Relaxed structures: RbCdGeAs2

One point defect at a time was put into RbCdGeAs2: As vacancy (site 4 of 4); Xe interstitial. The perfect cell has 40 atoms. Its lattice was held, and the atoms relaxed.

RbCdGeAs2 (P-1), relaxed in r2SCAN:
{"group": "P-1", "cell": {"a": 8.39, "b": 8.546, "c": 8.799, "alpha": 70.96, "beta": 75.53, "gamma": 73.37}, "sites": [["As", "2i", 0.2665, 0.446, 0.33], ["As", "2i", 0.2686, 0.864, 0.4628], ["As", "2i", 0.2833, 0.4072, 0.8162], ["As", "2i", 0.3057, 0.8717, 0.9647], ["Cd", "2i", 0.4671, 0.8213, 0.6703], ["Cd", "2i", 0.4944, 0.8987, 0.1881], ["Ge", "2i", 0.3476, 0.5506, 0.5248], ["Ge", "2i", 0.458, 0.5864, 0.098], ["Rb", "2i", 0.0472, 0.2316, 0.1798], ["Rb", "2i", 0.0601, 0.1972, 0.6874]]}

RbCdGeAs2 (P-1), relaxed in PBEsol:
{"group": "P-1", "cell": {"a": 8.253, "b": 8.425, "c": 8.736, "alpha": 71.27, "beta": 75.51, "gamma": 73.46}, "sites": [["As", "2i", 0.2616, 0.4445, 0.3307], ["As", "2i", 0.2672, 0.8704, 0.4628], ["As", "2i", 0.2792, 0.4079, 0.8173], ["As", "2i", 0.3005, 0.8743, 0.9651], ["Cd", "2i", 0.4719, 0.8267, 0.6686], ["Cd", "2i", 0.4939, 0.8984, 0.1859], ["Ge", "2i", 0.3454, 0.5527, 0.525], ["Ge", "2i", 0.4566, 0.5866, 0.099], ["Rb", "2i", 0.047, 0.2307, 0.1782], ["Rb", "2i", 0.0612, 0.1968, 0.6865]]}

A neutral As vacancy (site 4 of 4) in RbCdGeAs2 (P-1), 40-atom cell, relaxed in r2SCAN:
39
Lattice="-5.9619 8.176 0.0126 -0.2267 -5.8569 8.1872 10.8185 8.2107 -0.0026" pbc="T T T"
As 0.126 9.249 0.259
As 8.652 9.312 0.262
Ge -2.894 5.221 0.729
Ge 5.446 5.026 0.821
Rb 1.419 2.388 1.499
As -0.479 5.258 1.511
As 7.829 5.28 1.509
Rb 3.809 10.505 1.519
Cd -1.641 7.707 1.56
Cd 6.759 7.82 1.609
Rb -0.342 -0.889 2.627
Cd -2.665 2.326 2.625
As -4.319 4.429 2.643
Rb 2.161 7.3 2.579
As 4.041 4.427 2.747
Cd -0.369 10.391 2.708
As 2.915 -0.061 3.754
Ge -0.728 4.814 3.889
Ge 7.605 4.777 3.901
As 5.427 8.149 3.912
As -0.653 2.418 4.338
Ge -2.975 5.684 4.273
Ge 5.42 5.734 4.35
As 1.648 10.525 4.41
Cd 4.939 0.137 5.483
As 0.551 6.124 5.542
As 8.994 6.082 5.473
Cd 7.568 8.42 5.515
Rb 4.924 11.395 5.552
Rb 2.495 3.256 5.674
Cd -2.204 2.614 6.563
Rb 0.819 0.008 6.696
Cd 6.277 2.748 6.684
As -3.271 5.159 6.657
As 5.188 5.256 6.736
Rb 3.158 8.16 6.693
Ge -0.93 5.467 7.397
Ge 7.576 5.563 7.411
As 4.369 1.209 7.928

A neutral As vacancy (site 4 of 4) in RbCdGeAs2 (P-1), 40-atom cell, relaxed in PBEsol:
39
Lattice="-5.8675 8.066 -0.0118 -0.208 -5.7914 8.1517 10.6382 8.0936 -0.001" pbc="T T T"
As 0.163 9.097 0.242
As 8.541 9.189 0.248
Ge -2.86 5.196 0.715
Ge 5.352 4.955 0.821
Rb 1.376 2.329 1.49
As -0.449 5.164 1.49
As 7.734 5.197 1.488
Cd -1.626 7.6 1.528
Rb 3.733 10.344 1.477
Cd 6.644 7.706 1.563
Rb -0.334 -0.869 2.606
Cd -2.673 2.268 2.609
As -4.293 4.371 2.607
Rb 2.116 7.189 2.563
As 3.936 4.342 2.73
Cd -0.415 10.197 2.696
As 2.882 -0.017 3.755
Ge -0.706 4.712 3.863
Ge 7.501 4.683 3.875
As 5.342 8.074 3.863
Ge -2.938 5.611 4.245
As -0.68 2.31 4.341
Ge 5.323 5.658 4.315
As 1.622 10.319 4.368
Cd 4.932 0.164 5.446
As 8.9 5.996 5.43
Cd 7.504 8.312 5.402
As 0.591 6.029 5.499
Rb 4.862 11.22 5.497
Rb 2.465 3.182 5.624
Cd -2.162 2.562 6.601
As -3.245 5.079 6.627
Rb 0.827 -0.004 6.685
Cd 6.197 2.712 6.664
As 5.083 5.183 6.7
Rb 3.129 8.049 6.654
Ge -0.899 5.37 7.339
Ge 7.466 5.498 7.363
As 4.284 1.201 7.891

A neutral Xe interstitial in RbCdGeAs2 (P-1), 40-atom cell, relaxed in r2SCAN:
41
Lattice="-5.9619 8.176 0.0126 -0.2267 -5.8569 8.1872 10.8185 8.2107 -0.0026" pbc="T T T"
Xe 2.118 6.051 0.224
As 0.234 9.328 0.34
As 8.774 9.489 0.395
Ge 5.597 5.065 0.814
Ge -3.133 5.012 0.894
Rb 1.375 2.416 1.527
As -0.771 5.166 1.494
As 7.957 5.266 1.541
Cd -1.611 7.729 1.527
Rb 3.831 10.4 1.451
Cd 6.97 7.814 1.614
Rb -0.247 -0.875 2.324
As 4.097 4.444 2.712
Cd -2.897 2.244 2.794
As -4.503 4.421 2.849
Cd -0.349 10.41 2.75
Rb 2.102 7.463 3.15
As 3.053 -0.028 3.789
As 5.42 8.123 3.788
Ge -0.837 4.752 3.901
Ge 7.629 4.764 3.889
Ge 5.437 5.694 4.312
As 1.802 10.55 4.313
As -0.822 2.364 4.396
Ge -3.003 5.708 4.355
Cd 5.065 0.091 5.508
As 0.541 5.972 5.553
As 8.844 6.025 5.568
Cd 7.342 8.276 5.563
Rb 0.424 -0.298 5.701
Rb 2.466 3.049 5.736
Rb 4.876 11.384 5.728
Cd 6.693 2.713 6.641
As 5.111 5.066 6.642
Cd -2.102 2.679 6.701
As -3.265 5.157 6.722
Rb 3.349 8.083 6.772
Ge -0.909 5.475 7.459
Ge 7.402 5.497 7.466
As -4.085 1.206 7.936
As 4.844 1.337 7.861

A neutral Xe interstitial in RbCdGeAs2 (P-1), 40-atom cell, relaxed in PBEsol:
41
Lattice="-5.8675 8.066 -0.0118 -0.208 -5.7914 8.1517 10.6382 8.0936 -0.001" pbc="T T T"
Xe 2.128 5.825 0.303
As 0.276 9.157 0.299
As 8.668 9.366 0.393
Ge 5.491 4.996 0.821
Ge -3.134 4.962 0.886
As -0.763 5.077 1.436
Rb 3.758 10.245 1.414
Rb 1.355 2.346 1.505
As 7.856 5.182 1.51
Cd -1.596 7.619 1.479
Cd 6.857 7.7 1.569
Rb -0.262 -0.841 2.369
As 4.017 4.335 2.719
Cd -0.356 10.202 2.72
Cd -2.92 2.189 2.776
As -4.499 4.359 2.833
Rb 2.07 7.345 3.117
As 3.015 0.019 3.768
Ge -0.806 4.678 3.848
As 5.338 8.048 3.752
Ge 7.536 4.68 3.862
As -0.821 2.287 4.334
Ge -2.966 5.644 4.306
Ge 5.355 5.618 4.29
As 1.795 10.354 4.271
Cd 5.036 0.12 5.474
As 0.57 5.893 5.508
As 8.749 5.956 5.538
Cd 7.266 8.196 5.515
Rb 0.455 -0.229 5.749
Rb 2.427 3.003 5.669
Rb 4.791 11.217 5.685
Cd -2.046 2.63 6.65
Cd 6.618 2.657 6.621
As 5.006 4.957 6.602
As -3.234 5.067 6.666
Rb 3.335 7.96 6.735
Ge -0.884 5.375 7.401
Ge 7.287 5.416 7.418
As 4.719 1.342 7.826
As -4.049 1.225 7.887
